Relaxed structures: Ba3MgTa2O9

Hydrostatic pressure was applied to Ba3MgTa2O9. The atoms and the lattice relaxed at each pressure.

Ba3MgTa2O9 (P-3m1), relaxed in HSE06 (our DFT code):
{"group": "P-3m1", "cell": {"a": 5.773, "c": 7.094}, "sites": [["Ba", "1a", 0, 0, 0], ["Ba", "2d", "1/3", "2/3", 0.3364], ["Mg", "1b", 0, 0, 0.5], ["O", "3e", 0, 0.5, 0], ["O", "6i", 0.1722, 0.3445, 0.6757], ["Ta", "2d", "1/3", "2/3", 0.8232]]}

Ba3MgTa2O9 (P-3m1), relaxed in PBEsol (our DFT code):
{"group": "P-3m1", "cell": {"a": 5.751, "c": 7.067}, "sites": [["Ba", "1a", 0, 0, 0], ["Ba", "2d", "1/3", "2/3", 0.3367], ["Mg", "1b", 0, 0, 0.5], ["O", "3e", 0, 0.5, 0], ["O", "6i", 0.1712, 0.3424, 0.6747], ["Ta", "2d", "1/3", "2/3", 0.8232]]}

Ba3MgTa2O9 (P-3m1), relaxed in AM05 (VASP):
{"group": "P-3m1", "cell": {"a": 5.762, "c": 7.08}, "sites": [["Ba", "1a", 0, 0, 0], ["Ba", "2d", "1/3", "2/3", 0.3365], ["Mg", "1b", 0, 0, 0.5], ["O", "3e", 0, 0.5, 0], ["O", "6i", 0.1713, 0.3427, 0.6748], ["Ta", "2d", "1/3", "2/3", 0.8234]]}

Ba3MgTa2O9 (P-3m1), relaxed in HISS (our DFT code):
{"group": "P-3m1", "cell": {"a": 5.754, "c": 7.074}, "sites": [["Ba", "1a", 0, 0, 0], ["Ba", "2d", "1/3", "2/3", 0.3374], ["Mg", "1b", 0, 0, 0.5], ["O", "3e", 0, 0.5, 0], ["O", "6i", 0.1725, 0.3449, 0.6762], ["Ta", "2d", "1/3", "2/3", 0.8237]]}

Ba3MgTa2O9 (P-3m1), at 3 GPa, relaxed in HSE06 (our DFT code):
{"group": "P-3m1", "cell": {"a": 5.734, "c": 7.048}, "sites": [["Ba", "1a", 0, 0, 0], ["Ba", "2d", "1/3", "2/3", 0.3369], ["Mg", "1b", 0, 0, 0.5], ["O", "3e", 0, 0.5, 0], ["O", "6i", 0.1715, 0.343, 0.6749], ["Ta", "2d", "1/3", "2/3", 0.8229]]}

Ba3MgTa2O9 (P-3m1), at 3 GPa, relaxed in PBEsol (our DFT code):
{"group": "P-3m1", "cell": {"a": 5.713, "c": 7.022}, "sites": [["Ba", "1a", 0, 0, 0], ["Ba", "2d", "1/3", "2/3", 0.3371], ["Mg", "1b", 0, 0, 0.5], ["O", "3e", 0, 0.5, 0], ["O", "6i", 0.1705, 0.341, 0.6739], ["Ta", "2d", "1/3", "2/3", 0.8228]]}

Ba3MgTa2O9 (P-3m1), at 3 GPa, relaxed in r2SCAN (our DFT code):
{"group": "P-3m1", "cell": {"a": 5.743, "c": 7.057}, "sites": [["Ba", "1a", 0, 0, 0], ["Ba", "2d", "1/3", "2/3", 0.3367], ["Mg", "1b", 0, 0, 0.5], ["O", "3e", 0, 0.5, 0], ["O", "6i", 0.1712, 0.3424, 0.6744], ["Ta", "2d", "1/3", "2/3", 0.8227]]}

Ba3MgTa2O9 (P-3m1), at 3 GPa, relaxed in HISS (our DFT code):
{"group": "P-3m1", "cell": {"a": 5.718, "c": 7.03}, "sites": [["Ba", "1a", 0, 0, 0], ["Ba", "2d", "1/3", "2/3", 0.3378], ["Mg", "1b", 0, 0, 0.5], ["O", "3e", 0, 0.5, 0], ["O", "6i", 0.1718, 0.3436, 0.6754], ["Ta", "2d", "1/3", "2/3", 0.8234]]}

Ba3MgTa2O9 (P-3m1), at 6 GPa, relaxed in HSE06 (our DFT code):
{"group": "P-3m1", "cell": {"a": 5.7, "c": 7.006}, "sites": [["Ba", "1a", 0, 0, 0], ["Ba", "2d", "1/3", "2/3", 0.3373], ["Mg", "1b", 0, 0, 0.5], ["O", "3e", 0, 0.5, 0], ["O", "6i", 0.1709, 0.3417, 0.6742], ["Ta", "2d", "1/3", "2/3", 0.8226]]}

Ba3MgTa2O9 (P-3m1), at 6 GPa, relaxed in PBEsol (our DFT code):
{"group": "P-3m1", "cell": {"a": 5.679, "c": 6.98}, "sites": [["Ba", "1a", 0, 0, 0], ["Ba", "2d", "1/3", "2/3", 0.3373], ["Mg", "1b", 0, 0, 0.5], ["O", "3e", 0, 0.5, 0], ["O", "6i", 0.1699, 0.3397, 0.6732], ["Ta", "2d", "1/3", "2/3", 0.8225]]}

Ba3MgTa2O9 (P-3m1), at 6 GPa, relaxed in r2SCAN (our DFT code):
{"group": "P-3m1", "cell": {"a": 5.708, "c": 7.015}, "sites": [["Ba", "1a", 0, 0, 0], ["Ba", "2d", "1/3", "2/3", 0.337], ["Mg", "1b", 0, 0, 0.5], ["O", "3e", 0, 0.5, 0], ["O", "6i", 0.1706, 0.3412, 0.6737], ["Ta", "2d", "1/3", "2/3", 0.8224]]}

Ba3MgTa2O9 (P-3m1), at 6 GPa, relaxed in HISS (our DFT code):
{"group": "P-3m1", "cell": {"a": 5.685, "c": 6.99}, "sites": [["Ba", "1a", 0, 0, 0], ["Ba", "2d", "1/3", "2/3", 0.3381], ["Mg", "1b", 0, 0, 0.5], ["O", "3e", 0, 0.5, 0], ["O", "6i", 0.1712, 0.3423, 0.6746], ["Ta", "2d", "1/3", "2/3", 0.8231]]}

Ba3MgTa2O9 (P-3m1), at 9 GPa, relaxed in HSE06 (our DFT code):
{"group": "P-3m1", "cell": {"a": 5.668, "c": 6.968}, "sites": [["Ba", "1a", 0, 0, 0], ["Ba", "2d", "1/3", "2/3", 0.3375], ["Mg", "1b", 0, 0, 0.5], ["O", "3e", 0, 0.5, 0], ["O", "6i", 0.1703, 0.3406, 0.6735], ["Ta", "2d", "1/3", "2/3", 0.8223]]}

Ba3MgTa2O9 (P-3m1), at 9 GPa, relaxed in PBEsol (our DFT code):
{"group": "P-3m1", "cell": {"a": 5.647, "c": 6.942}, "sites": [["Ba", "1a", 0, 0, 0], ["Ba", "2d", "1/3", "2/3", 0.3375], ["Mg", "1b", 0, 0, 0.5], ["O", "3e", 0, 0.5, 0], ["O", "6i", 0.1693, 0.3386, 0.6725], ["Ta", "2d", "1/3", "2/3", 0.8222]]}

Ba3MgTa2O9 (P-3m1), at 9 GPa, relaxed in r2SCAN (our DFT code):
{"group": "P-3m1", "cell": {"a": 5.677, "c": 6.977}, "sites": [["Ba", "1a", 0, 0, 0], ["Ba", "2d", "1/3", "2/3", 0.3372], ["Mg", "1b", 0, 0, 0.5], ["O", "3e", 0, 0.5, 0], ["O", "6i", 0.17, 0.34, 0.6731], ["Ta", "2d", "1/3", "2/3", 0.8221]]}

Ba3MgTa2O9 (P-3m1), at 9 GPa, relaxed in AM05 (VASP):
{"group": "P-3m1", "cell": {"a": 5.655, "c": 6.951}, "sites": [["Ba", "1a", 0, 0, 0], ["Ba", "2d", "1/3", "2/3", 0.3376], ["Mg", "1b", 0, 0, 0.5], ["O", "3e", 0, 0.5, 0], ["O", "6i", 0.1694, 0.3388, 0.6726], ["Ta", "2d", "1/3", "2/3", 0.8224]]}

Ba3MgTa2O9 (P-3m1), at 9 GPa, relaxed in HISS (our DFT code):
{"group": "P-3m1", "cell": {"a": 5.655, "c": 6.954}, "sites": [["Ba", "1a", 0, 0, 0], ["Ba", "2d", "1/3", "2/3", 0.3383], ["Mg", "1b", 0, 0, 0.5], ["O", "3e", 0, 0.5, 0], ["O", "6i", 0.1706, 0.3412, 0.674], ["Ta", "2d", "1/3", "2/3", 0.8228]]}
